Relaxed structures: CsHg

In CsHg, one Hg atom in 16 (9-fold site) was replaced by Zn or Cd. All runs used one cell of 32 atoms, in which the atoms and the lattice relaxed.

Zn substituting for Hg (9-fold site) in CsHg (P-1), 1 in 16, relaxed in r2SCAN:
32
Lattice="-7.4937 7.584 -0.0085 9.1101 2.4422 -7.0565 -3.3993 -2.7524 -14.0639" pbc="T T T"
Cs 2.97 -0.19 -17.958
Cs -0.868 4.714 -17.206
Hg 6.594 0.977 -16.102
Hg -0.72 1.023 -15.981
Cs 2.624 3.025 -15.061
Cs -4.642 2.981 -15.032
Hg 1.078 6.952 -14.488
Hg 1.283 -0.669 -14.45
Zn -0.94 2.601 -13.734
Hg -8.288 2.759 -13.688
Cs -2.364 -0.966 -13.092
Cs -2.541 6.687 -13.131
Hg -6.335 1.136 -12.053
Hg 0.814 1.227 -12.126
Cs -6.333 5.015 -10.962
Cs 0.925 4.975 -10.98
Cs -2.713 2.291 -10.206
Cs 4.536 2.301 -10.199
Hg -2.716 6.122 -9.07
Hg 4.538 6.135 -9.072
Cs 0.769 0.602 -8.027
Cs 0.555 8.168 -8.041
Hg -0.763 4.497 -7.435
Hg 6.487 4.499 -7.441
Hg -3.058 7.944 -6.673
Hg -2.835 0.353 -6.645
Cs -4.374 4.27 -6.069
Cs 2.887 4.269 -6.051
Hg -8.367 6.319 -5.025
Hg -1.096 6.321 -5.04
Cs -0.891 2.556 -3.889
Cs -4.745 7.486 -3.133

Zn substituting for Hg (9-fold site) in CsHg (P-1), 1 in 16, relaxed in PBEsol:
32
Lattice="-7.4067 7.425 0.0229 8.9457 2.304 -6.9255 -3.3217 -2.7151 -13.823" pbc="T T T"
Hg 2.687 3.388 -18.745
Cs 2.93 -0.281 -17.612
Cs -0.87 4.55 -16.915
Hg -0.671 0.943 -15.719
Cs 2.574 2.875 -14.763
Cs -4.56 2.871 -14.736
Hg 1.235 -0.773 -14.172
Hg 0.992 6.652 -14.175
Zn -0.908 2.549 -13.502
Hg -8.119 2.738 -13.456
Cs -2.324 -0.967 -12.879
Cs -2.546 6.478 -12.89
Hg 0.78 1.121 -11.885
Hg 0.649 8.468 -11.823
Cs 0.884 4.785 -10.732
Cs -6.253 4.857 -10.709
Cs -2.674 2.223 -10.042
Cs 4.461 2.196 -10.04
Hg -2.428 -1.437 -8.903
Hg -2.662 5.955 -8.899
Cs 0.77 0.553 -7.86
Cs 0.525 7.924 -7.847
Hg -0.803 4.301 -7.258
Hg 6.329 4.266 -7.266
Hg -2.76 0.387 -6.556
Hg -3.011 7.784 -6.553
Cs 2.806 4.123 -5.95
Cs -4.338 4.159 -5.964
Hg -1.143 6.13 -4.915
Cs -0.897 2.462 -3.783
Cs -4.705 7.316 -3.084
Hg -4.473 3.627 -1.975

Zn substituting for Hg (9-fold site) in CsHg (P-1), 1 in 16, relaxed in HSE06:
32
Lattice="-7.7116 7.8032 -0.031 9.3565 2.5152 -7.1993 -3.5283 -2.8205 -14.3915" pbc="T T T"
Hg 2.757 3.673 -19.531
Cs 2.997 -0.196 -18.391
Cs -0.91 4.874 -17.58
Hg -0.715 1.071 -16.382
Cs 2.657 3.08 -15.356
Cs -4.815 3.046 -15.344
Hg 1.274 -0.659 -14.769
Hg 1.054 7.164 -14.811
Zn -0.993 2.694 -14.055
Hg -8.548 2.839 -14.024
Cs -2.651 6.932 -13.48
Cs -2.45 -0.937 -13.442
Hg 0.779 1.233 -12.381
Hg 0.67 8.995 -12.354
Cs 0.899 5.108 -11.255
Cs -6.567 5.15 -11.246
Cs -2.796 2.375 -10.429
Cs 4.676 2.392 -10.395
Hg -2.552 -1.48 -9.268
Hg -2.762 6.327 -9.3
Cs 0.766 0.589 -8.165
Cs 0.552 8.371 -8.186
Hg -0.815 4.644 -7.606
Hg 6.654 4.652 -7.593
Hg -2.926 0.356 -6.814
Hg -3.152 8.163 -6.845
Cs -4.517 4.433 -6.267
Cs 2.961 4.433 -6.234
Hg -1.196 6.481 -5.154
Cs -0.95 2.619 -4.01
Cs -4.869 7.714 -3.201
Hg -4.648 3.828 -2.083

Cd substituting for Hg (9-fold site) in CsHg (P-1), 1 in 16, relaxed in r2SCAN:
32
Lattice="-7.5411 7.6036 0.0006 9.1428 2.415 -7.0904 -3.391 -2.7461 -14.1141" pbc="T T T"
Cs 2.992 -0.2 -18.036
Cs -0.882 4.718 -17.319
Hg 6.644 0.942 -16.159
Hg -0.664 0.967 -16.144
Cs -4.733 3.024 -15.102
Cs 2.669 3.008 -15.132
Hg 1.295 -0.652 -14.502
Hg 1.066 6.917 -14.53
Cd -0.969 2.721 -13.779
Hg -8.33 2.771 -13.746
Cs -2.562 6.698 -13.164
Cs -2.336 -0.946 -13.148
Hg -6.362 1.154 -12.103
Hg 0.932 1.184 -12.12
Cs -6.357 5 -10.982
Cs 0.951 4.993 -10.966
Cs -2.723 2.289 -10.196
Cs 4.572 2.281 -10.239
Hg -2.739 6.12 -9.083
Hg 4.554 6.111 -9.111
Cs 0.775 0.573 -8.045
Cs 0.52 8.182 -8.049
Hg 6.516 4.49 -7.471
Hg -0.779 4.502 -7.441
Hg -2.829 0.352 -6.663
Hg -3.096 7.945 -6.691
Cs 2.9 4.247 -6.11
Cs -4.4 4.267 -6.082
Hg -1.134 6.328 -5.052
Hg -8.416 6.329 -5.035
Cs -0.891 2.568 -3.899
Cs -4.812 7.477 -3.162

Cd substituting for Hg (9-fold site) in CsHg (P-1), 1 in 16, relaxed in PBEsol:
32
Lattice="-7.4599 7.4412 0.0396 8.9785 2.2618 -6.9618 -3.3061 -2.7118 -13.8749" pbc="T T T"
Hg 2.697 3.361 -18.832
Cs 2.958 -0.305 -17.692
Cs -0.888 4.535 -17.036
Hg -0.609 0.893 -15.866
Cs 2.631 2.84 -14.841
Cs -4.636 2.903 -14.802
Hg 1.251 -0.765 -14.223
Hg 0.961 6.57 -14.21
Cd -0.918 2.683 -13.55
Hg -8.157 2.745 -13.513
Cs -2.29 -0.948 -12.937
Cs -2.575 6.476 -12.913
Hg 0.889 1.078 -11.887
Hg 0.631 8.426 -11.868
Cs -6.283 4.834 -10.72
Cs 0.914 4.788 -10.708
Cs 4.493 2.162 -10.084
Cs -2.677 2.213 -10.042
Hg -2.407 -1.452 -8.922
Hg -2.689 5.939 -8.906
Cs 0.778 0.513 -7.88
Cs 0.485 7.922 -7.853
Hg 6.354 4.239 -7.296
Hg -0.823 4.29 -7.26
Hg -2.745 0.387 -6.575
Hg -3.051 7.773 -6.567
Cs -4.368 4.149 -5.974
Cs 2.817 4.086 -6.005
Hg -1.185 6.125 -4.924
Cs -0.895 2.466 -3.788
Cs -4.77 7.303 -3.102
Hg -4.494 3.627 -1.977

Cd substituting for Hg (9-fold site) in CsHg (P-1), 1 in 16, relaxed in HSE06:
32
Lattice="-7.7467 7.8131 -0.0274 9.3844 2.5001 -7.227 -3.5327 -2.8185 -14.4449" pbc="T T T"
Hg 2.753 3.666 -19.62
Cs 3 -0.202 -18.468
Cs -0.929 4.88 -17.693
Hg -0.676 1.032 -16.531
Cs -4.899 3.073 -15.42
Cs 2.697 3.072 -15.429
Hg 1.045 7.132 -14.859
Hg 1.275 -0.636 -14.822
Hg -8.593 2.84 -14.092
Cd -1.025 2.814 -14.101
Cs -2.441 -0.917 -13.498
Cs -2.662 6.918 -13.521
Hg 0.876 1.202 -12.379
Hg 0.662 8.977 -12.399
Cs -6.592 5.128 -11.28
Cs 0.93 5.128 -11.244
Cs -2.796 2.377 -10.42
Cs 4.696 2.37 -10.437
Hg -2.545 -1.488 -9.292
Hg -2.787 6.323 -9.31
Cs 0.773 0.555 -8.182
Cs 0.521 8.385 -8.193
Hg 6.675 4.645 -7.625
Hg -0.829 4.651 -7.612
Hg -3.184 8.161 -6.861
Hg -2.925 0.346 -6.83
Cs -4.539 4.426 -6.278
Cs 2.971 4.415 -6.286
Hg -1.227 6.486 -5.163
Cs -0.952 2.623 -4.025
Cs -4.923 7.707 -3.223
Hg -4.668 3.824 -2.094
